Tetragonal ZrTi2AgIn2 from first principles

This crystal was derived from Zr3ZnIn2 (P4/mmm) by replacing 66.7% of the Zr by Ti in an ordered pattern, then replacing Zn by Ag.

The geometry is from r2SCAN (500 eV cutoff) under symmetry constraints. Values from PBEsol and the machine-learned potential PET-OMat-S follow a separate relaxation.

Computing times, on virtual CPUs of a shared AMD EPYC server
Method | k-points | One run
r2SCAN | 7×7×7 | 78 s on 1 CPU
PBEsol | 7×7×7 | 55 s on 1 CPU
r2SCAN+SOC | 7×7×7 | 1.9 min on 2 CPUs
PET-OMat-S | n/a | under 1 s on 1 CPU
One run is the wall time to compute the 12-atom cell from scratch, at fixed geometry with those k-points, plus any analysis of its bands, orbitals and charges, which differs between methods.

The density of states is a broadened average over interpolated bands, and can be 20% or more from the value at the Fermi level itself.

data_ZrTi2AgIn2
_symmetry_space_group_name_H-M 'I4/mmm'
_symmetry_Int_Tables_number 139
_cell_length_a 4.247
_cell_length_b 4.247
_cell_length_c 25.601
_cell_angle_alpha 90
_cell_angle_beta 90
_cell_angle_gamma 90
loop_
_atom_site_label
_atom_site_fract_x
_atom_site_fract_y
_atom_site_fract_z
Ag1 0 0.5 0.25
Ti1 0 0 0
Ti2 0 0 0.5
Ti3 0 0 0.1682
Zr1 0 0 0.3297
In1 0 0.5 0.0825

Property | Method and value
Formation energy (eV/atom) | r2SCAN gives −0.180, PBEsol gives −0.180, PET-OMat-S gives −0.129
Volume per atom (Å³) | r2SCAN gives 19.24, PBEsol gives 18.68, PET-OMat-S gives 19.58
Bulk modulus (GPa) | PBEsol gives 112, PET-OMat-S gives 95
Density of states within 0.4 eV of E_F (states/eV per atom) | r2SCAN gives 0.87, PBEsol gives 0.93
Shear modulus (GPa) | PBEsol gives 50, PET-OMat-S gives 43
Debye temperature from elasticity (K) | PBEsol gives 319, PET-OMat-S gives 296
Highest phonon at Γ (cm⁻¹) | r2SCAN gives 247, PBEsol gives 249, PET-OMat-S gives 233

It has no band gap in r2SCAN, and the states at the Fermi level are mainly Ti d and Zr d.

At 0 K, r2SCAN finds no imaginary vibration at the zone centre.